Hexagonal LaVSi3 from first principles

The starting structure is that of LaCrGe3 (P63/mmc), with Cr replaced by V, and Ge replaced by Si.

Method
VASP relaxed the atoms and the lattice in PBE, with PBE PAW potentials (Si, V_pv, La), a 520 eV cutoff, Gaussian smearing of 0.1 eV and 5×5×5 k-points along the computed cell's own vectors. The spins are collinear and spin–orbit coupling is left out, so no moment has an orbital part. An atom's moment is the part within a sphere round it, so the atoms' moments needn't add up to the cell's.

Computing times, on virtual CPUs of a shared server
Method | k-points | Work | Runs | Total CPU time
PBE (VASP) | 5×5×5 | 1 cell of 10 atoms, relaxed | 6 | 2.8 h
A total includes any relaxation, mostly from another method's geometry, and further runs for band edges, spin states, other properties or references, whose cells and meshes can differ.

The PBE formation energy is against the pure elements, each relaxed by the same method, and has no fitted corrections. In a test on known compounds, such values lay typically 0.05 eV per atom from measured enthalpies, and over 0.18 in one case of ten. It doesn't show whether the crystal is stable against other compounds.

Results
Net spin moment of the 10-atom cell: PBE gives 0.00 μB
Formation energy: PBE gives −0.594 eV/atom
Volume: PBE gives 17.99 Å³ per atom

In PBE the state given has no atom with a moment of 0.1 μB or more, and no gap or one of under 0.1 eV. Its spins started with sizes of 2.5 μB on V. The crystal was first relaxed from a start with parallel spins, and two other patterns of signs were then tried at that geometry. Both ended with much the same moments as the first. An order that wasn't tried may lie lower. The relaxation kept the symmetry of the atoms and their starting spins. Any distortions of under 0.02 Å were then averaged out.

Structure
The crystal is hexagonal, P63/mmc (No. 194), with a = 6.095 Å, c = 5.592 Å. These and the sites are of the conventional cell, and the computed one has 10 atoms.

Element | Site | Position | Spin moment in PBE (μB)
Si | 6h | 0.1981, 0.3962, 1/4 | 0.00
V | 2a | 0, 0, 0 | 0.00
La | 2d | 2/3, 1/3, 1/4 | 0.00